WZrSi2 (Pmc21)

This crystal was modelled from WTiSi2 (Pmc21; itself made from TiSi by substitution) by replacing Ti by Zr.

Method
Structure relaxed by PBE in a DFT program. Relaxed separately: the machine-learned potential SevenNet-0.

Computing times, on virtual CPUs of a shared Intel Xeon (Granite Rapids) server
Method | k-points | One run
PBE | 10×8×6 | 2.8 min on 1 CPU
SevenNet-0 | n/a | under 1 s on 1 CPU
One run is the wall time to compute the 8-atom cell from scratch, at fixed geometry with those k-points, plus any analysis of its bands, orbitals and charges, which differs between methods.

The density of states is a broadened average over interpolated bands, and can be 20% or more from the value at the Fermi level itself.

Structure
The crystal is orthorhombic (Pmc21). Its primitive cell in fractional coordinates:
a, b, c = 3.987, 5.005, 6.382 Å; α, β, γ = 90°, 90°, 90°
Si 0 0.623 0.5421
Si 0.5 0.8964 0.4556
Si 0.5 0.1036 0.9556
Si 0 0.377 0.0421
Zr 0.5 0.3848 0.3249
Zr 0.5 0.6152 0.8249
W 0 0.1218 0.6774
W 0 0.8782 0.1774

Properties
Property | Method and value
Formation energy (eV/atom) | PBE gives −0.360, SevenNet-0 gives −0.523
Volume per atom (Å³) | PBE gives 15.92, SevenNet-0 gives 16.08
Bulk modulus (GPa) | SevenNet-0 gives 183
Density of states at E_F (states/eV per atom) | PBE gives 0.68

It has no band gap in PBE, and the states at the Fermi level are mainly W d and Zr d.

Stability
At 0 K, SevenNet-0 finds no imaginary vibration in a supercell of 64 atoms.